Relaxed structures: TiSeTe

Sheets with different numbers of (0001) layers were taken from layered TiSeTe, stacked as in the bulk. Indices refer to the conventional cell of the ordered crystal (R3m). Each sheet stands free in vacuum, and its atoms and in-plane lattice relaxed.

TiSeTe (R3m), relaxed in PBE+D3(BJ) (VASP):
{"group": "R3m", "cell": {"a": 3.553, "c": 19.56}, "sites": [["Se", "3a", 0, 0, 0.7501], ["Te", "3a", 0, 0, 0.5761], ["Ti", "3a", 0, 0, 0.3402]]}

A sheet of TiSeTe (R3m), 1 layer, relaxed in PBE+D3(BJ) (VASP):
3
Lattice="3.5624 0 0 -1.7812 3.0851 0 0 0 16.401" pbc="T T F"
Te 1.781 1.028 6.493
Ti 0 2.057 8.41
Se 1.781 1.028 9.898

A sheet of TiSeTe (R3m), 2 layers, relaxed in PBE+D3(BJ) (VASP):
6
Lattice="3.5556 0 0 -1.7778 3.0792 0 0 0 22.8969" pbc="T T F"
Te 1.778 1.026 6.455
Ti 0 2.053 8.37
Se 1.778 1.026 9.864
Te 0 2.053 13.027
Ti 0 0 14.941
Se 0 2.053 16.433

A sheet of TiSeTe (R3m), 3 layers, relaxed in PBE+D3(BJ) (VASP):
9
Lattice="3.5536 0 0 -1.7768 3.0775 0 0 0 29.3927" pbc="T T F"
Te 1.777 1.026 6.426
Ti 0 2.052 8.342
Se 1.777 1.026 9.837
Te 0 2.052 12.993
Ti 0 0 14.901
Se 0 2.052 16.397
Te 0 0 19.549
Ti 1.777 1.026 21.464
Se 0 0 22.957

A sheet of TiSeTe (R3m), 5 layers, relaxed in PBE+D3(BJ) (VASP):
15
Lattice="3.5522 0 0 -1.7761 3.0763 0 0 0 42.3845" pbc="T T F"
Te 1.776 1.025 6.37
Ti 0 2.051 8.287
Se 1.776 1.025 9.782
Te 0 2.051 12.941
Ti 0 0 14.849
Se 0 2.051 16.346
Te 0 0 19.489
Ti 1.776 1.025 21.397
Se 0 0 22.894
Te 1.776 1.025 26.036
Ti 0 2.051 27.944
Se 1.776 1.025 29.441
Te 0 2.051 32.594
Ti 0 0 34.509
Se 0 2.051 36.003
